Relaxed structures: Rb2ThSnS4

In Rb2ThSnS4, one Rb atom in 8 (site 2 of 2) was replaced by Na, Sr or Cs. All runs used one cell of 32 atoms, in which the atoms and the lattice relaxed.

Rb2ThSnS4 (P2/m), relaxed in r2SCAN:
{"group": "P2/m", "cell": {"a": 7.407, "b": 4.246, "c": 7.954, "beta": 107.53}, "sites": [["Rb", "1a", 0, 0, 0], ["Rb", "1e", 0.5, 0.5, 0], ["S", "2m", 0.2204, 0, 0.6964], ["S", "2n", 0.25, 0.5, 0.3031], ["Sn", "1g", 0.5, 0, 0.5], ["Th", "1f", 0, 0.5, 0.5]]}

Rb2ThSnS4 (P2/m), relaxed in r2SCAN+rVV10:
{"group": "P2/m", "cell": {"a": 7.37, "b": 4.222, "c": 7.891, "beta": 107.54}, "sites": [["Rb", "1a", 0, 0, 0], ["Rb", "1e", 0.5, 0.5, 0], ["S", "2m", 0.2218, 0, 0.698], ["S", "2n", 0.2504, 0.5, 0.3015], ["Sn", "1g", 0.5, 0, 0.5], ["Th", "1f", 0, 0.5, 0.5]]}

Na substituting for Rb (site 2 of 2) in Rb2ThSnS4 (P2/m), 1 in 8, relaxed in r2SCAN (doubtful: the result may have an error that comes from the set-up or the analysis):
32
Lattice="4.9768 0 7.551 -7.389 8.4799 0.02 -7.389 -8.4799 0.02" pbc="T T T"
Rb -11.084 -2.097 0.049
Rb -3.695 -2.143 0.029
Rb -7.419 -0.001 0.038
Rb -3.696 2.12 0.036
Rb -7.419 4.241 0.038
Rb -7.348 -8.453 0.054
Rb -7.348 -4.267 0.054
S -2.392 -4.234 2.305
S -6.287 -2.096 2.329
S -9.781 -0.006 2.325
S -2.355 -0.011 2.326
S -6.279 2.12 2.313
S -2.355 4.25 2.326
S -6.287 6.335 2.329
S -6.293 -6.36 2.366
Sn -4.894 -8.44 3.8
Sn -4.894 -4.281 3.8
Th -8.602 -2.109 3.836
Th -1.213 -2.131 3.816
Sn -4.912 -0.047 3.776
Th -8.622 2.12 3.759
Th -1.221 2.12 3.835
Sn -4.912 4.287 3.776
S -3.538 -6.36 5.281
S -7.451 -4.233 5.322
S -3.521 -2.137 5.305
S -0.062 -0.007 5.302
S -7.411 0.052 5.322
S -3.557 2.12 5.336
S -7.411 4.188 5.322
S -3.521 6.376 5.305
Na -5.977 2.12 6.752

Na substituting for Rb (site 2 of 2) in Rb2ThSnS4 (P2/m), 1 in 8, relaxed in PBEsol (doubtful: the result may have an error that comes from the set-up or the analysis):
32
Lattice="4.9315 0 7.432 -7.3167 8.3874 0.0162 -7.3167 -8.3874 0.0162" pbc="T T T"
Rb -7.283 -8.364 0.043
Rb -7.283 -4.218 0.043
Rb -10.976 -2.075 0.041
Rb -3.659 -2.119 0.025
Rb -7.339 -0.002 0.032
Rb -3.654 2.097 0.026
Rb -7.339 4.195 0.032
S -6.226 -6.291 2.304
S -2.37 -4.189 2.257
S -6.217 -2.083 2.281
S -9.686 -0.005 2.273
S -2.338 -0.008 2.287
S -6.204 2.097 2.272
S -2.338 4.202 2.287
S -6.217 6.276 2.281
Sn -4.851 -8.362 3.731
Sn -4.851 -4.219 3.731
Th -1.198 -2.111 3.749
Sn -4.855 -0.03 3.722
Th -8.536 2.097 3.701
Sn -4.855 4.223 3.722
Th -8.515 -2.083 3.765
Th -1.203 2.097 3.764
S -3.502 -6.291 5.201
S -7.367 -4.186 5.226
S -3.494 -2.112 5.217
S -7.333 0.046 5.232
S -0.05 -0.008 5.21
S -3.531 2.097 5.248
S -7.333 4.147 5.232
S -3.494 6.305 5.217
Na -5.928 2.097 6.746

Na substituting for Rb (site 2 of 2) in Rb2ThSnS4 (P2/m), 1 in 8, relaxed in r2SCAN+rVV10 (doubtful: the result may have an error that comes from the set-up or the analysis):
32
Lattice="4.9518 0 7.4674 -7.3494 8.4347 0.018 -7.3494 -8.4347 0.018" pbc="T T T"
Rb -7.318 -8.413 0.042
Rb -7.318 -4.24 0.042
Rb -11.026 -2.098 0.039
Rb -3.676 -2.12 0.021
Rb -7.369 -0.004 0.029
Rb -3.67 2.108 0.023
Rb -7.369 4.221 0.029
S -2.388 -4.226 2.243
S -6.247 -6.326 2.302
S -6.247 -2.088 2.283
S -9.737 0.008 2.261
S -2.348 -0.009 2.282
S -6.23 2.108 2.272
S -2.348 4.226 2.282
S -6.247 6.305 2.283
Sn -4.871 -8.403 3.744
Sn -4.871 -4.249 3.744
Sn -4.885 -0.025 3.745
Th -8.569 2.108 3.724
Sn -4.885 4.242 3.745
Th -8.554 -2.092 3.781
Th -1.205 -2.126 3.763
Th -1.213 2.108 3.779
S -3.523 -6.326 5.229
S -3.506 -2.129 5.25
S -0.054 -0.008 5.243
S -3.506 6.346 5.25
S -7.403 -4.21 5.261
S -7.357 0.053 5.278
S -3.558 2.108 5.288
S -7.357 4.164 5.278
Na -5.951 2.108 6.88

Na substituting for Rb (site 2 of 2) in Rb2ThSnS4 (P2/m), 1 in 8, relaxed in HSE06 (doubtful: the result may have an error that comes from the set-up or the analysis):
32
Lattice="4.9729 0 7.5773 -7.3825 8.4613 0.0195 -7.3825 -8.4613 0.0195" pbc="T T T"
Rb -3.69 -2.15 0.032
Rb -7.416 0.001 0.042
Rb -3.697 2.115 0.043
Rb -7.416 4.229 0.042
Rb -7.337 -8.432 0.059
Rb -7.337 -4.261 0.059
Rb -11.072 -2.081 0.052
S -2.382 -4.217 2.332
S -6.283 -2.091 2.349
S -2.35 -0.012 2.345
S -6.282 2.115 2.332
S -2.35 4.242 2.345
S -6.283 6.321 2.349
S -6.296 -6.346 2.392
S -9.765 -0.014 2.352
Sn -4.889 -8.418 3.819
Sn -4.889 -4.274 3.819
Th -1.212 -2.123 3.834
Sn -4.905 -0.06 3.784
Th -8.618 2.115 3.767
Sn -4.905 4.291 3.784
Th -8.595 -2.108 3.853
Th -1.218 2.115 3.855
S -3.531 -6.346 5.293
S -7.447 -4.224 5.338
S -3.515 -2.129 5.316
S -7.415 0.048 5.329
S -0.064 -0.007 5.318
S -3.539 2.115 5.347
S -7.415 4.182 5.329
S -3.515 6.359 5.316
Na -5.966 2.115 6.663

Sr substituting for Rb (site 2 of 2) in Rb2ThSnS4 (P2/m), 1 in 8, spin-polarized, relaxed in r2SCAN:
{"group": "C2/m", "cell": {"a": 14.802, "b": 16.851, "c": 8.959, "beta": 123.89}, "sites": [["Rb", "2b", 0, 0.5, 0], ["Rb", "4g", 0, 0.2536, 0], ["Rb", "8j", 0.2465, 0.3733, 0.9988], ["S", "4i", 0.2248, 0, 0.6952], ["S", "4i", 0.2323, 0.5, 0.7145], ["S", "8j", 0.0098, 0.12, 0.2809], ["S", "8j", 0.0133, 0.3742, 0.3067], ["S", "8j", 0.2229, 0.2466, 0.6957], ["Sn", "8j", 0.2477, 0.1247, 0.4956], ["Sr", "2a", 0, 0, 0], ["Th", "2c", 0, 0, 0.5], ["Th", "2d", 0, 0.5, 0.5], ["Th", "4h", 0, 0.2445, 0.5]]}

Sr substituting for Rb (site 2 of 2) in Rb2ThSnS4 (P2/m), 1 in 8, spin-polarized, relaxed in PBEsol:
{"group": "C2/m", "cell": {"a": 14.655, "b": 16.643, "c": 8.845, "beta": 124.05}, "sites": [["Rb", "2b", 0, 0.5, 0], ["Rb", "4g", 0, 0.2532, 0], ["Rb", "8j", 0.2466, 0.3733, 0.9991], ["S", "4i", 0.2252, 0, 0.6958], ["S", "4i", 0.2323, 0.5, 0.7145], ["S", "8j", 0.0101, 0.12, 0.2807], ["S", "8j", 0.0138, 0.3738, 0.307], ["S", "8j", 0.2236, 0.247, 0.6962], ["Sn", "8j", 0.2482, 0.1248, 0.4952], ["Sr", "2a", 0, 0, 0], ["Th", "2c", 0, 0, 0.5], ["Th", "2d", 0, 0.5, 0.5], ["Th", "4h", 0, 0.2441, 0.5]]}

Sr substituting for Rb (site 2 of 2) in Rb2ThSnS4 (P2/m), 1 in 8, spin-polarized, relaxed in r2SCAN+rVV10:
{"group": "C2/m", "cell": {"a": 14.731, "b": 16.752, "c": 8.908, "beta": 124.03}, "sites": [["Rb", "2b", 0, 0.5, 0], ["Rb", "4g", 0, 0.2538, 0], ["Rb", "8j", 0.2464, 0.3732, 0.999], ["S", "4i", 0.2257, 0, 0.6971], ["S", "4i", 0.2332, 0.5, 0.7158], ["S", "8j", 0.0096, 0.1202, 0.2797], ["S", "8j", 0.0133, 0.3741, 0.3055], ["S", "8j", 0.224, 0.247, 0.6971], ["Sn", "8j", 0.2481, 0.1248, 0.4956], ["Sr", "2a", 0, 0, 0], ["Th", "2c", 0, 0, 0.5], ["Th", "2d", 0, 0.5, 0.5], ["Th", "4h", 0, 0.2444, 0.5]]}

Cs substituting for Rb (site 2 of 2) in Rb2ThSnS4 (P2/m), 1 in 8, relaxed in r2SCAN:
{"group": "C2/m", "cell": {"a": 14.842, "b": 16.991, "c": 9.148, "beta": 123.43}, "sites": [["Cs", "2a", 0, 0, 0], ["Rb", "2b", 0, 0.5, 0], ["Rb", "4g", 0, 0.2498, 0], ["Rb", "8j", 0.2499, 0.1251, 0.9996], ["S", "4i", 0.2214, 0.5, 0.6934], ["S", "4i", 0.223, 0, 0.6978], ["S", "8j", 0.0119, 0.3752, 0.3032], ["S", "8j", 0.0123, 0.1263, 0.3076], ["S", "8j", 0.2238, 0.2509, 0.6965], ["Sn", "8j", 0.2491, 0.3745, 0.4982], ["Th", "2c", 0, 0, 0.5], ["Th", "2d", 0, 0.5, 0.5], ["Th", "4h", 0, 0.2508, 0.5]]}

Cs substituting for Rb (site 2 of 2) in Rb2ThSnS4 (P2/m), 1 in 8, relaxed in PBEsol:
{"group": "C2/m", "cell": {"a": 14.695, "b": 16.805, "c": 9.024, "beta": 123.58}, "sites": [["Cs", "2a", 0, 0, 0], ["Rb", "2b", 0, 0.5, 0], ["Rb", "4g", 0, 0.2499, 0], ["Rb", "8j", 0.2499, 0.125, 0.9996], ["S", "4i", 0.2224, 0.5, 0.6939], ["S", "4i", 0.2237, 0, 0.698], ["S", "8j", 0.0122, 0.3753, 0.3032], ["S", "8j", 0.0128, 0.1261, 0.3076], ["S", "8j", 0.2243, 0.2508, 0.6972], ["Sn", "8j", 0.2493, 0.3746, 0.4983], ["Th", "2c", 0, 0, 0.5], ["Th", "2d", 0, 0.5, 0.5], ["Th", "4h", 0, 0.2509, 0.5]]}

Cs substituting for Rb (site 2 of 2) in Rb2ThSnS4 (P2/m), 1 in 8, relaxed in r2SCAN+rVV10:
{"group": "C2/m", "cell": {"a": 14.767, "b": 16.891, "c": 9.088, "beta": 123.52}, "sites": [["Cs", "2a", 0, 0, 0], ["Rb", "2b", 0, 0.5, 0], ["Rb", "4g", 0, 0.2497, 0], ["Rb", "8j", 0.2498, 0.125, 0.9997], ["S", "4i", 0.2223, 0.5, 0.6948], ["S", "4i", 0.224, 0, 0.6993], ["S", "8j", 0.0118, 0.3752, 0.3015], ["S", "8j", 0.0123, 0.1263, 0.3063], ["S", "8j", 0.2248, 0.2508, 0.6982], ["Sn", "8j", 0.2491, 0.3745, 0.498], ["Th", "2c", 0, 0, 0.5], ["Th", "2d", 0, 0.5, 0.5], ["Th", "4h", 0, 0.251, 0.5]]}

Cs substituting for Rb (site 2 of 2) in Rb2ThSnS4 (P2/m), 1 in 8, relaxed in HSE06:
{"group": "C2/m", "cell": {"a": 14.821, "b": 16.959, "c": 9.148, "beta": 123.36}, "sites": [["Cs", "2a", 0, 0, 0], ["Rb", "2b", 0, 0.5, 0], ["Rb", "4g", 0, 0.25, 0], ["Rb", "8j", 0.25, 0.1251, 0.9995], ["S", "4i", 0.2211, 0.5, 0.6926], ["S", "4i", 0.2224, 0, 0.6966], ["S", "8j", 0.0119, 0.3752, 0.3043], ["S", "8j", 0.0123, 0.1261, 0.3082], ["S", "8j", 0.2231, 0.2509, 0.6954], ["Sn", "8j", 0.2491, 0.3745, 0.4984], ["Th", "2c", 0, 0, 0.5], ["Th", "2d", 0, 0.5, 0.5], ["Th", "4h", 0, 0.2507, 0.5]]}
